Computed properties of Sc3Al2N5 (Immm)

Sc3Al2N5 was modelled from Sc3In2N5 (Immm; itself made from ScN by substitution) by replacing In by Al.

The geometry is from LDA (VASP, 520 eV cutoff) under symmetry constraints. Single-point runs followed with r2SCAN+rVV10 (VASP) and all-electron PW91 (FLEUR). Values from the machine-learned potential MACE-MPA-0 follow a separate relaxation.

Computing times, on virtual CPUs of a shared server
Method | k-points | One run
LDA (VASP) | 7×7×7 | not given
PW91 (FLEUR) | 7×7×7 | 7.9 min on 2 CPUs
r2SCAN+rVV10 (VASP) | 7×7×7 | not given
MACE-MPA-0 | n/a | under 1 s on 1 CPU
One run is the wall time to compute the 10-atom cell from scratch, at fixed geometry with those k-points, plus any analysis of its bands, orbitals and charges, which differs between methods.

The crystal is orthorhombic, Immm (No. 71), with a = 3.023 Å, b = 4.352 Å, c = 15.106 Å. Its sites are N 4j (0, 1/2, 0.1005), 4j (1/2, 0, 0.1918), 2b (1/2, 0, 0); Sc 4i (0, 0, 0.2999), 2c (0, 0, 1/2); Al 4i (0, 0, 0.0986). Sc has 6 N at 2.13 to 2.23 Å; Al has 6 N at 2.07 to 2.18 Å.

Band gap (eV): LDA gives 0.34, r2SCAN+rVV10 gives 0.88, PW91 gives 0.51
Formation energy (eV/atom): LDA gives −1.910, MACE-MPA-0 gives −1.556
Volume per atom (Å³): LDA gives 9.94, MACE-MPA-0 gives 10.41
Bulk modulus (GPa): MACE-MPA-0 gives 218
Harmonic-mean electron mass (m_e): LDA gives 0.289
Harmonic-mean hole mass (m_e): LDA gives 0.40

In LDA the gap is indirect; the valence edge is mainly N p; the conduction edge is mainly Sc d.

At 0 K, MACE-MPA-0 finds no imaginary vibration in a supercell of 80 atoms.